Relaxed structures: BaSrZrHfO6

Hydrostatic pressure was applied to BaSrZrHfO6. The atoms and the lattice relaxed at each pressure.

BaSrZrHfO6 (Pmmm), at 2.5 GPa, relaxed in PBEsol (VASP):
{"group": "Pmmm", "cell": {"a": 4.122, "b": 5.832, "c": 5.835}, "sites": [["Ba", "1d", 0.5, 0, 0.5], ["Hf", "1a", 0, 0, 0], ["O", "1b", 0.5, 0, 0], ["O", "1h", 0.5, 0.5, 0.5], ["O", "4u", 0, 0.2519, 0.2455], ["Sr", "1f", 0.5, 0.5, 0], ["Zr", "1g", 0, 0.5, 0.5]]}

BaSrZrHfO6 (Pmmm), at 5 GPa, relaxed in PBEsol (VASP):
{"group": "Pmmm", "cell": {"a": 4.103, "b": 5.806, "c": 5.809}, "sites": [["Ba", "1d", 0.5, 0, 0.5], ["Hf", "1a", 0, 0, 0], ["O", "1b", 0.5, 0, 0], ["O", "1h", 0.5, 0.5, 0.5], ["O", "4u", 0, 0.2521, 0.2454], ["Sr", "1f", 0.5, 0.5, 0], ["Zr", "1g", 0, 0.5, 0.5]]}

BaSrZrHfO6 (Pmmm), at 7.5 GPa, relaxed in PBEsol (VASP):
{"group": "Pmmm", "cell": {"a": 4.086, "b": 5.781, "c": 5.785}, "sites": [["Ba", "1d", 0.5, 0, 0.5], ["Hf", "1a", 0, 0, 0], ["O", "1b", 0.5, 0, 0], ["O", "1h", 0.5, 0.5, 0.5], ["O", "4u", 0, 0.2523, 0.2453], ["Sr", "1f", 0.5, 0.5, 0], ["Zr", "1g", 0, 0.5, 0.5]]}

BaSrZrHfO6 (Pmmm), at 10 GPa, relaxed in PBEsol (VASP):
{"group": "Pmmm", "cell": {"a": 4.069, "b": 5.757, "c": 5.762}, "sites": [["Ba", "1d", 0.5, 0, 0.5], ["Hf", "1a", 0, 0, 0], ["O", "1b", 0.5, 0, 0], ["O", "1h", 0.5, 0.5, 0.5], ["O", "4u", 0, 0.2525, 0.2452], ["Sr", "1f", 0.5, 0.5, 0], ["Zr", "1g", 0, 0.5, 0.5]]}
